Relaxed structures: Pd2Ni12Ge7

One point defect at a time was put into Pd2Ni12Ge7: Ge vacancy (site 3 of 3); Pd vacancy (site 1 of 2). The perfect cell has 42 atoms. Its lattice was held, and the atoms relaxed.

Pd2Ni12Ge7 (P-6), relaxed in r2SCAN:
{"group": "P-6", "cell": {"a": 10.021, "c": 2.955}, "sites": [["Ge", "1e", "2/3", "1/3", 0], ["Ge", "3j", 0.0872, 0.6237, 0], ["Ge", "3k", 0.2457, 0.0421, 0.5], ["Ni", "3j", 0.1172, 0.4086, 0], ["Ni", "3j", 0.4073, 0.2415, 0], ["Ni", "3k", 0.0479, 0.788, 0.5], ["Ni", "3k", 0.5158, 0.0999, 0.5], ["Pd", "1a", 0, 0, 0], ["Pd", "1d", "1/3", "2/3", 0.5]]}

Pd2Ni12Ge7 (P-6), relaxed in PBEsol:
{"group": "P-6", "cell": {"a": 10.073, "c": 2.88}, "sites": [["Ge", "1e", "2/3", "1/3", 0], ["Ge", "3j", 0.0883, 0.4651, 0], ["Ge", "3k", 0.2451, 0.2017, 0.5], ["Ni", "3j", 0.1189, 0.709, 0], ["Ni", "3j", 0.4093, 0.1629, 0], ["Ni", "3k", 0.0487, 0.2582, 0.5], ["Ni", "3k", 0.5124, 0.4124, 0.5], ["Pd", "1a", 0, 0, 0], ["Pd", "1d", "1/3", "2/3", 0.5]]}

Pd2Ni12Ge7 (P-6), relaxed in r2SCAN+rVV10:
{"group": "P-6", "cell": {"a": 9.996, "c": 2.935}, "sites": [["Ge", "1e", "2/3", "1/3", 0], ["Ge", "3j", 0.0875, 0.4639, 0], ["Ge", "3k", 0.2455, 0.2032, 0.5], ["Ni", "3j", 0.1174, 0.7088, 0], ["Ni", "3j", 0.4076, 0.1653, 0], ["Ni", "3k", 0.0479, 0.2596, 0.5], ["Ni", "3k", 0.5153, 0.4153, 0.5], ["Pd", "1a", 0, 0, 0], ["Pd", "1d", "1/3", "2/3", 0.5]]}

A neutral Ge vacancy (site 3 of 3) in Pd2Ni12Ge7 (P-6), 42-atom cell, relaxed in r2SCAN:
41
Lattice="0 0 5.9091 10.0206 0 0 -5.0103 8.6781 0" pbc="T T T"
Ni 3.258 1.447 0.011
Ge 5.009 2.951 0.005
Ni 0.876 3.547 0.009
Ge 2.287 5.404 0.024
Ge -0.834 7.893 0.031
Pd 5.024 8.606 0.003
Ni 4.788 5.27 0.195
Ni -2.551 6.149 0.168
Ge 7.775 0.363 1.477
Ni 5.372 0.894 1.477
Ge 1.414 1.73 1.477
Ni -0.85 2.263 1.477
Ni 3.095 3.608 1.477
Ni 6.641 4.119 1.477
Pd -0.013 5.797 1.477
Ni 3.465 6.841 1.477
Ni -2.689 8.228 1.477
Ni 4.788 5.27 2.759
Ni -2.551 6.149 2.787
Ni 3.258 1.447 2.944
Ni 0.876 3.547 2.945
Ge 2.287 5.404 2.931
Ge -0.834 7.893 2.923
Ni 7.148 2.069 3.01
Ge 5.009 2.951 2.95
Ge -1.46 4.059 2.962
Ni 1.496 7.654 2.975
Pd 5.024 8.606 2.951
Ge 7.814 0.323 4.432
Ni 5.323 0.849 4.432
Ge 1.459 1.767 4.432
Ni -0.81 2.272 4.432
Ni 3.126 3.648 4.432
Ni 6.578 4.218 4.432
Pd -0.049 5.798 4.432
Ge 5.829 6.541 4.432
Ni 3.485 6.766 4.432
Ni -2.62 8.243 4.432
Ni 7.148 2.069 5.854
Ge -1.46 4.059 5.902
Ni 1.496 7.654 5.889

A neutral Ge vacancy (site 3 of 3) in Pd2Ni12Ge7 (P-6), 42-atom cell, relaxed in PBEsol:
41
Lattice="0 0 5.7606 10.0726 0 0 -5.0363 8.7231 0" pbc="T T T"
Ni 3.308 1.43 0.013
Ge 5.036 2.957 0.003
Ni 0.872 3.58 0.003
Ge 2.286 5.43 0.018
Ge -0.83 7.924 0.026
Pd 5.047 8.666 0.001
Ni -2.531 6.18 0.134
Ni 4.766 5.273 0.163
Ge 7.829 0.37 1.44
Ni 5.427 0.884 1.44
Ge 1.433 1.732 1.44
Ni -0.826 2.25 1.44
Ni 3.097 3.606 1.44
Ni 6.649 4.185 1.44
Pd -0.015 5.819 1.44
Ni 3.501 6.894 1.44
Ni -2.731 8.257 1.44
Ni 4.766 5.273 2.718
Ni -2.531 6.18 2.746
Ni 3.308 1.43 2.867
Ni 7.189 2.123 2.92
Ge 5.036 2.957 2.878
Ni 0.872 3.58 2.877
Ge -1.463 4.08 2.886
Ge 2.286 5.43 2.862
Ni 1.496 7.674 2.893
Ge -0.83 7.924 2.855
Pd 5.047 8.666 2.879
Ge 7.848 0.343 4.32
Ni 5.387 0.855 4.32
Ge 1.471 1.766 4.32
Ni -0.8 2.257 4.32
Ni 3.129 3.643 4.32
Ni 6.598 4.267 4.32
Pd -0.055 5.828 4.32
Ge 5.838 6.601 4.32
Ni 3.499 6.838 4.32
Ni -2.658 8.29 4.32
Ni 7.189 2.123 5.721
Ni 1.496 7.674 5.748
Ge -1.463 4.08 5.755

A neutral Ge vacancy (site 3 of 3) in Pd2Ni12Ge7 (P-6), 42-atom cell, relaxed in r2SCAN+rVV10:
41
Lattice="0 0 5.8705 9.9964 0 0 -4.9982 8.6571 0" pbc="T T T"
Ni 3.254 1.438 0.011
Ge 4.997 2.942 0.003
Ni 0.872 3.54 0.007
Ge 2.28 5.39 0.024
Ge -0.83 7.872 0.033
Pd 5.012 8.589 0.003
Ni 4.772 5.256 0.192
Ni -2.544 6.136 0.165
Ge 7.758 0.364 1.468
Ni 5.362 0.893 1.468
Ge 1.411 1.725 1.468
Ni -0.846 2.258 1.468
Ni 3.084 3.594 1.468
Ni 6.623 4.112 1.468
Pd -0.01 5.78 1.468
Ni 3.464 6.829 1.468
Ni -2.693 8.203 1.468
Ni 4.772 5.256 2.743
Ni -2.544 6.136 2.77
Ni 3.254 1.438 2.924
Ge 4.997 2.942 2.933
Ni 0.872 3.54 2.929
Ge -1.457 4.053 2.944
Ge 2.28 5.39 2.911
Ge -0.83 7.872 2.903
Pd 5.012 8.589 2.932
Ni 7.132 2.069 2.99
Ni 1.492 7.633 2.955
Ge 7.798 0.324 4.403
Ni 5.314 0.846 4.403
Ge 1.455 1.758 4.403
Ni -0.806 2.264 4.403
Ni 3.116 3.637 4.403
Ni 6.562 4.21 4.403
Pd -0.05 5.786 4.403
Ge 5.811 6.529 4.403
Ni 3.476 6.752 4.403
Ni -2.616 8.221 4.403
Ni 7.132 2.069 5.816
Ge -1.457 4.053 5.861
Ni 1.492 7.633 5.85

A neutral Pd vacancy (site 1 of 2) in Pd2Ni12Ge7 (P-6), 42-atom cell, relaxed in r2SCAN:
{"group": "P-6", "cell": {"a": 10.021, "c": 5.909}, "sites": [["Ge", "1e", "2/3", "1/3", 0], ["Ge", "1f", "2/3", "1/3", 0.5], ["Ge", "3j", 0.0866, 0.6225, 0], ["Ge", "3k", 0.0875, 0.6225, 0.5], ["Ge", "6l", 0.2425, 0.0418, 0.2486], ["Ni", "3j", 0.1158, 0.406, 0], ["Ni", "3j", 0.4064, 0.24, 0], ["Ni", "3k", 0.1171, 0.4067, 0.5], ["Ni", "3k", 0.4061, 0.2408, 0.5], ["Ni", "6l", 0.0476, 0.7873, 0.2483], ["Ni", "6l", 0.5152, 0.0997, 0.2522], ["Pd", "1b", 0, 0, 0.5], ["Pd", "2h", "1/3", "2/3", 0.2498]]}

A neutral Pd vacancy (site 1 of 2) in Pd2Ni12Ge7 (P-6), 42-atom cell, relaxed in PBEsol:
{"group": "P-6", "cell": {"a": 10.073, "c": 5.761}, "sites": [["Ge", "1e", "2/3", "1/3", 0], ["Ge", "1f", "2/3", "1/3", 0.5], ["Ge", "3j", 0.0878, 0.4655, 0], ["Ge", "3k", 0.0885, 0.4663, 0.5], ["Ge", "6l", 0.2417, 0.1989, 0.2486], ["Ni", "3j", 0.1177, 0.71, 0], ["Ni", "3j", 0.4084, 0.1635, 0], ["Ni", "3k", 0.1187, 0.7106, 0.5], ["Ni", "3k", 0.4082, 0.1628, 0.5], ["Ni", "6l", 0.0483, 0.2583, 0.2485], ["Ni", "6l", 0.5119, 0.4121, 0.252], ["Pd", "1b", 0, 0, 0.5], ["Pd", "2h", "1/3", "2/3", 0.2499]]}

A neutral Pd vacancy (site 1 of 2) in Pd2Ni12Ge7 (P-6), 42-atom cell, relaxed in r2SCAN+rVV10:
{"group": "P-6", "cell": {"a": 9.996, "c": 5.871}, "sites": [["Ge", "1e", "2/3", "1/3", 0], ["Ge", "1f", "2/3", "1/3", 0.5], ["Ge", "3j", 0.0868, 0.4645, 0], ["Ge", "3k", 0.0877, 0.4653, 0.5], ["Ge", "6l", 0.2421, 0.2003, 0.2483], ["Ni", "3j", 0.1162, 0.7098, 0], ["Ni", "3j", 0.4068, 0.166, 0], ["Ni", "3k", 0.1173, 0.7106, 0.5], ["Ni", "3k", 0.4062, 0.1648, 0.5], ["Ni", "6l", 0.0477, 0.2599, 0.2479], ["Ni", "6l", 0.5147, 0.4149, 0.2524], ["Pd", "1b", 0, 0, 0.5], ["Pd", "2h", "1/3", "2/3", 0.2499]]}
